Relaxed structures: ScSe

In ScSe, one Sc atom in 16 was replaced by Re or Pt. All runs used one cell of 32 atoms, in which the atoms and the lattice relaxed.

Re substituting for Sc in ScSe (Fm-3m), 1 in 16, relaxed in r2SCAN (our DFT code):
32
Lattice="5.5633 5.4783 -5.4204 5.622 5.4974 5.4989 5.5052 -5.4386 -5.4395" pbc="T T T"
Se 10.863 -0.063 -8.108
Se 11.091 2.754 -5.477
Se 8.294 0.003 -5.42
Sc 8.112 2.769 -5.423
Sc 8.107 -2.854 -5.345
Sc 13.868 2.82 -5.336
Sc 5.716 -2.897 -2.905
Sc 5.598 2.717 -2.754
Sc 8.167 5.579 -2.841
Se 2.797 -2.735 -2.742
Se 5.528 -0.049 -2.732
Se 11.015 0.032 -2.671
Sc 8.305 0.091 -2.666
Se 2.774 2.711 -2.676
Sc 11.16 2.735 -2.712
Se 8.338 2.809 -2.715
Se 11.034 5.493 -2.675
Sc 13.751 5.516 -2.688
Se 3.136 -0.156 -0.168
Se 10.924 2.813 -0.052
Se 8.446 0.045 0.037
Sc 8.189 2.741 0.031
Se 5.471 2.752 0.005
Sc 5.612 5.46 0.038
Se 8.353 5.505 0.014
Sc 11.174 5.52 0.034
Se 11.073 8.252 0.043
Sc 5.774 0.063 0.057
Re 0.99 0.656 0.656
Sc 5.67 2.756 2.747
Se 2.916 2.835 2.829
Sc 8.171 5.5 2.777

Re substituting for Sc in ScSe (Fm-3m), 1 in 16, relaxed in PBEsol (our DFT code):
32
Lattice="5.522 5.3878 -5.3285 5.5822 5.3873 5.3882 5.4625 -5.3278 -5.328" pbc="T T T"
Se 10.773 -0.034 -7.99
Se 10.967 2.736 -5.386
Sc 8.005 -2.787 -5.285
Se 8.279 0.024 -5.327
Sc 5.573 0.07 -5.343
Sc 7.992 2.763 -5.33
Sc 13.7 2.764 -5.252
Sc 5.672 -2.823 -2.83
Sc 8.065 5.437 -2.793
Se 2.796 -2.669 -2.676
Se 5.446 -0.05 -2.658
Sc 5.625 2.67 -2.694
Sc 11.146 2.703 -2.668
Se 8.328 2.751 -2.664
Se 10.881 0.036 -2.552
Sc 8.179 0.082 -2.631
Se 2.805 2.67 -2.644
Se 10.912 5.393 -2.611
Sc 13.6 5.432 -2.642
Se 3.183 -0.129 -0.139
Se 8.464 0.044 0.038
Se 5.391 2.723 -0.003
Sc 8.079 2.694 0.038
Se 10.836 2.729 -0.042
Se 8.339 5.396 0.016
Se 10.941 8.17 0.028
Sc 5.811 0.086 0.081
Sc 5.634 5.38 0.066
Re 0.95 0.517 0.515
Se 2.896 2.743 2.736
Sc 5.657 2.684 2.676
Sc 8.052 5.392 2.754

Re substituting for Sc in ScSe (Fm-3m), 1 in 16, relaxed in SOGGA11 (VASP):
32
Lattice="5.522 5.4705 -5.4331 5.5584 5.4749 5.4746 5.4852 -5.4375 -5.4375" pbc="T T T"
Se 10.86 -0.052 -8.161
Se 11.004 2.756 -5.494
Se 8.255 -0.033 -5.43
Sc 8.152 2.741 -5.446
Sc 13.788 2.778 -5.386
Sc 5.529 -2.844 -2.852
Sc 8.137 5.518 -2.857
Se 8.284 -2.65 -2.658
Se 5.482 -0.054 -2.722
Sc 8.266 0.054 -2.7
Sc 5.478 2.708 -2.737
Sc 11.001 2.74 -2.731
Se 8.234 2.774 -2.724
Se 13.756 2.754 -2.667
Se 10.963 5.477 -2.687
Sc 13.713 5.488 -2.687
Se 10.964 0.02 -2.579
Se 3.124 -0.135 -0.142
Se 10.896 2.757 -0.055
Se 8.449 0.028 0.021
Sc 5.73 0.05 0.042
Sc 2.616 2.585 0.041
Se 5.44 2.754 0
Sc 8.191 2.754 0.01
Sc 5.546 5.469 0.046
Se 8.292 5.486 -0.036
Sc 11.068 5.525 0.029
Se 11.001 8.336 0.018
Re 0.881 0.491 0.482
Sc 5.538 2.742 2.734
Se 8.297 2.74 2.733
Sc 8.188 5.47 2.738

Pt substituting for Sc in ScSe (Fm-3m), 1 in 16, relaxed in r2SCAN (our DFT code):
{"group": "R3m", "cell": {"a": 15.557, "c": 9.526}, "sites": [["Pt", "3a", 0, 0, 0.828], ["Sc", "9b", 0.0037, 0.5018, 0.0011], ["Sc", "9b", 0.0817, 0.1634, 0.6742], ["Sc", "9b", 0.1683, 0.0841, 0.332], ["Sc", "18c", 0.0015, 0.2552, 0.0138], ["Se", "3a", 0, 0, 0.4888], ["Se", "9b", 0.0042, 0.5021, 0.5074], ["Se", "9b", 0.0824, 0.1649, 0.1675], ["Se", "9b", 0.1865, 0.0932, 0.85], ["Se", "18c", 0.0004, 0.2469, 0.5084]]}

Pt substituting for Sc in ScSe (Fm-3m), 1 in 16, relaxed in PBEsol (our DFT code):
{"group": "R3m", "cell": {"a": 15.346, "c": 9.394}, "sites": [["Pt", "3a", 0, 0, 0.8411], ["Sc", "9b", 0.0044, 0.5022, 0.9963], ["Sc", "9b", 0.0822, 0.1644, 0.674], ["Sc", "9b", 0.1689, 0.0844, 0.3345], ["Sc", "18c", 0.0025, 0.2563, 0.0144], ["Se", "3a", 0, 0, 0.4934], ["Se", "9b", 0.0035, 0.5018, 0.5071], ["Se", "9b", 0.0806, 0.1612, 0.1648], ["Se", "9b", 0.1857, 0.0928, 0.8487], ["Se", "18c", 0.0021, 0.2479, 0.5082]]}

Pt substituting for Sc in ScSe (Fm-3m), 1 in 16, relaxed in SOGGA11 (VASP):
{"group": "R3m", "cell": {"a": 15.547, "c": 9.518}, "sites": [["Pt", "3a", 0, 0, 0.8456], ["Sc", "9b", 0.0034, 0.5017, 0.9997], ["Sc", "9b", 0.0825, 0.165, 0.6732], ["Sc", "9b", 0.1673, 0.0836, 0.3347], ["Sc", "18c", 0.0008, 0.2545, 0.0121], ["Se", "3a", 0, 0, 0.4957], ["Se", "9b", 0.003, 0.5015, 0.5079], ["Se", "9b", 0.0815, 0.1629, 0.1658], ["Se", "9b", 0.1837, 0.0918, 0.8482], ["Se", "18c", 0.0011, 0.2478, 0.5073]]}

Pt substituting for Sc in ScSe (Fm-3m), 1 in 16, relaxed in HSE06 (our DFT code):
{"group": "R3m", "cell": {"a": 15.478, "c": 9.496}, "sites": [["Pt", "3a", 0, 0, 0.8302], ["Sc", "9b", 0.0037, 0.5018, 0.9999], ["Sc", "9b", 0.0821, 0.1643, 0.6728], ["Sc", "9b", 0.1701, 0.085, 0.3342], ["Sc", "18c", 0.0029, 0.2566, 0.0144], ["Se", "3a", 0, 0, 0.4892], ["Se", "9b", 0.004, 0.502, 0.5064], ["Se", "9b", 0.0819, 0.1637, 0.1678], ["Se", "9b", 0.1859, 0.093, 0.8505], ["Se", "18c", 0.0012, 0.2475, 0.5089]]}
